Relaxed structures: Pt2CuAl2

In Pt2CuAl2, one Pt atom in 12 was replaced by Fe, Ir or Au. All runs used one cell of 30 atoms, in which the atoms and the lattice relaxed.

Pt2CuAl2 (P4/mbm), relaxed in r2SCAN:
{"group": "P4/mbm", "cell": {"a": 7.255, "c": 2.806}, "sites": [["Al", "4h", 0.1519, 0.3481, 0.5], ["Cu", "2a", 0, 0, 0], ["Pt", "4g", 0.1468, 0.6468, 0]]}

Pt2CuAl2 (P4/mbm), relaxed in PBEsol:
{"group": "P4/mbm", "cell": {"a": 7.229, "c": 2.801}, "sites": [["Al", "4h", 0.1538, 0.3462, 0.5], ["Cu", "2a", 0, 0, 0], ["Pt", "4g", 0.1452, 0.6452, 0]]}

Pt2CuAl2 (P4/mbm), relaxed in r2SCAN+rVV10:
{"group": "P4/mbm", "cell": {"a": 7.233, "c": 2.8}, "sites": [["Al", "4h", 0.1522, 0.3478, 0.5], ["Cu", "2a", 0, 0, 0], ["Pt", "4g", 0.1466, 0.6466, 0]]}

Fe substituting for Pt in Pt2CuAl2 (P4/mbm), 1 in 12, relaxed in r2SCAN:
{"group": "Amm2", "cell": {"a": 8.432, "b": 10.188, "c": 10.189}, "sites": [["Al", "2b", 0.5, 0, 0.1506], ["Al", "2b", 0.5, 0, 0.8485], ["Al", "4c", 0.1597, 0, 0.8406], ["Al", "4c", 0.1651, 0, 0.152], ["Al", "4e", 0.5, 0.1516, 0.4998], ["Al", "8f", 0.1623, 0.1481, 0.5108], ["Cu", "4d", 0, 0.2379, 0.7432], ["Cu", "8f", 0.329, 0.25, 0.249], ["Fe", "2a", 0, 0, 0.6446], ["Pt", "2a", 0, 0, 0.3563], ["Pt", "4c", 0.3324, 0, 0.3528], ["Pt", "4c", 0.3332, 0, 0.6476], ["Pt", "4d", 0, 0.1478, 0.9979], ["Pt", "8f", 0.3319, 0.1474, 0.9983]]}

Fe substituting for Pt in Pt2CuAl2 (P4/mbm), 1 in 12, relaxed in PBEsol:
{"group": "Amm2", "cell": {"a": 8.412, "b": 10.15, "c": 10.158}, "sites": [["Al", "2b", 0.5, 0, 0.1524], ["Al", "2b", 0.5, 0, 0.8464], ["Al", "4c", 0.16, 0, 0.8389], ["Al", "4c", 0.1652, 0, 0.1537], ["Al", "4e", 0.5, 0.1535, 0.4996], ["Al", "8f", 0.1623, 0.15, 0.5107], ["Cu", "4d", 0, 0.2401, 0.7443], ["Cu", "8f", 0.3308, 0.2497, 0.249], ["Fe", "2a", 0, 0, 0.6437], ["Pt", "2a", 0, 0, 0.3574], ["Pt", "4c", 0.3323, 0, 0.3544], ["Pt", "4c", 0.3332, 0, 0.6458], ["Pt", "4d", 0, 0.1461, 0.9979], ["Pt", "8f", 0.3318, 0.1458, 0.9981]]}

Fe substituting for Pt in Pt2CuAl2 (P4/mbm), 1 in 12, relaxed in r2SCAN+rVV10:
{"group": "Amm2", "cell": {"a": 8.412, "b": 10.155, "c": 10.158}, "sites": [["Al", "2b", 0.5, 0, 0.1508], ["Al", "2b", 0.5, 0, 0.8482], ["Al", "4c", 0.1598, 0, 0.8403], ["Al", "4c", 0.1651, 0, 0.1523], ["Al", "4e", 0.5, 0.1519, 0.4998], ["Al", "8f", 0.1623, 0.1483, 0.5108], ["Cu", "4d", 0, 0.2389, 0.7436], ["Cu", "8f", 0.3285, 0.2499, 0.249], ["Fe", "2a", 0, 0, 0.6446], ["Pt", "2a", 0, 0, 0.3564], ["Pt", "4c", 0.3324, 0, 0.353], ["Pt", "4c", 0.3332, 0, 0.6474], ["Pt", "4d", 0, 0.1476, 0.9978], ["Pt", "8f", 0.3319, 0.1472, 0.9982]]}

Ir substituting for Pt in Pt2CuAl2 (P4/mbm), 1 in 12, relaxed in r2SCAN:
{"group": "Amm2", "cell": {"a": 8.433, "b": 10.231, "c": 10.249}, "sites": [["Al", "2b", 0.5, 0, 0.151], ["Al", "2b", 0.5, 0, 0.8485], ["Al", "4c", 0.1648, 0, 0.8459], ["Al", "4c", 0.1661, 0, 0.1514], ["Al", "4e", 0.5, 0.1515, 0.4994], ["Al", "8f", 0.165, 0.1501, 0.5042], ["Cu", "4d", 0, 0.2477, 0.7488], ["Cu", "8f", 0.3341, 0.2497, 0.2497], ["Ir", "2a", 0, 0, 0.6462], ["Pt", "2a", 0, 0, 0.3525], ["Pt", "4c", 0.333, 0, 0.3525], ["Pt", "4c", 0.335, 0, 0.6472], ["Pt", "4d", 0, 0.1472, 0.9992], ["Pt", "8f", 0.3327, 0.1473, 0.9994]]}

Ir substituting for Pt in Pt2CuAl2 (P4/mbm), 1 in 12, relaxed in PBEsol:
{"group": "Amm2", "cell": {"a": 8.417, "b": 10.193, "c": 10.215}, "sites": [["Al", "2b", 0.5, 0, 0.1529], ["Al", "2b", 0.5, 0, 0.8466], ["Al", "4c", 0.1649, 0, 0.8442], ["Al", "4c", 0.1661, 0, 0.1532], ["Al", "4e", 0.5, 0.1533, 0.4993], ["Al", "8f", 0.1651, 0.152, 0.5041], ["Cu", "4d", 0, 0.2479, 0.749], ["Cu", "8f", 0.3337, 0.2497, 0.2498], ["Ir", "2a", 0, 0, 0.6448], ["Pt", "2a", 0, 0, 0.3539], ["Pt", "4c", 0.333, 0, 0.3541], ["Pt", "4c", 0.335, 0, 0.6455], ["Pt", "4d", 0, 0.1456, 0.9993], ["Pt", "8f", 0.3327, 0.1457, 0.9993]]}

Ir substituting for Pt in Pt2CuAl2 (P4/mbm), 1 in 12, relaxed in r2SCAN+rVV10:
{"group": "Amm2", "cell": {"a": 8.414, "b": 10.199, "c": 10.217}, "sites": [["Al", "2b", 0.5, 0, 0.1513], ["Al", "2b", 0.5, 0, 0.8482], ["Al", "4c", 0.1649, 0, 0.8457], ["Al", "4c", 0.1661, 0, 0.1517], ["Al", "4e", 0.5, 0.1518, 0.4994], ["Al", "8f", 0.1651, 0.1504, 0.5041], ["Cu", "4d", 0, 0.248, 0.7489], ["Cu", "8f", 0.3341, 0.2497, 0.2498], ["Ir", "2a", 0, 0, 0.6461], ["Pt", "2a", 0, 0, 0.3527], ["Pt", "4c", 0.333, 0, 0.3527], ["Pt", "4c", 0.335, 0, 0.647], ["Pt", "4d", 0, 0.147, 0.9992], ["Pt", "8f", 0.3327, 0.1471, 0.9994]]}

Au substituting for Pt in Pt2CuAl2 (P4/mbm), 1 in 12, relaxed in r2SCAN:
{"group": "Amm2", "cell": {"a": 8.453, "b": 10.285, "c": 10.266}, "sites": [["Al", "2b", 0.5, 0, 0.1531], ["Al", "2b", 0.5, 0, 0.8468], ["Al", "4c", 0.1673, 0, 0.1523], ["Al", "4c", 0.1704, 0, 0.8522], ["Al", "4e", 0.5, 0.1515, 0.5024], ["Al", "8f", 0.1694, 0.1546, 0.4931], ["Au", "2a", 0, 0, 0.6488], ["Cu", "4d", 0, 0.2458, 0.2513], ["Cu", "8f", 0.3335, 0.2489, 0.7506], ["Pt", "2a", 0, 0, 0.3539], ["Pt", "4c", 0.3306, 0, 0.6462], ["Pt", "4c", 0.334, 0, 0.3535], ["Pt", "4d", 0, 0.1468, 0.0009], ["Pt", "8f", 0.3347, 0.1463, 0.0013]]}

Au substituting for Pt in Pt2CuAl2 (P4/mbm), 1 in 12, relaxed in PBEsol:
{"group": "Amm2", "cell": {"a": 8.442, "b": 10.248, "c": 10.223}, "sites": [["Al", "2b", 0.5, 0, 0.155], ["Al", "2b", 0.5, 0, 0.8449], ["Al", "4c", 0.1673, 0, 0.1542], ["Al", "4c", 0.1701, 0, 0.8501], ["Al", "4e", 0.5, 0.1535, 0.5025], ["Al", "8f", 0.1693, 0.1565, 0.4933], ["Au", "2a", 0, 0, 0.6468], ["Cu", "4d", 0, 0.2463, 0.251], ["Cu", "8f", 0.3336, 0.2489, 0.7505], ["Pt", "2a", 0, 0, 0.3557], ["Pt", "4c", 0.3306, 0, 0.6446], ["Pt", "4c", 0.334, 0, 0.3552], ["Pt", "4d", 0, 0.1451, 0.0008], ["Pt", "8f", 0.3347, 0.1447, 0.0013]]}

Au substituting for Pt in Pt2CuAl2 (P4/mbm), 1 in 12, relaxed in r2SCAN+rVV10:
{"group": "Amm2", "cell": {"a": 8.431, "b": 10.254, "c": 10.234}, "sites": [["Al", "2b", 0.5, 0, 0.1534], ["Al", "2b", 0.5, 0, 0.8466], ["Al", "4c", 0.1673, 0, 0.1526], ["Al", "4c", 0.1702, 0, 0.8518], ["Al", "4e", 0.5, 0.1519, 0.5023], ["Al", "8f", 0.1694, 0.1548, 0.4933], ["Au", "2a", 0, 0, 0.6485], ["Cu", "4d", 0, 0.2462, 0.2512], ["Cu", "8f", 0.3335, 0.2489, 0.7506], ["Pt", "2a", 0, 0, 0.3541], ["Pt", "4c", 0.3306, 0, 0.646], ["Pt", "4c", 0.334, 0, 0.3537], ["Pt", "4d", 0, 0.1466, 0.0009], ["Pt", "8f", 0.3346, 0.1461, 0.0013]]}
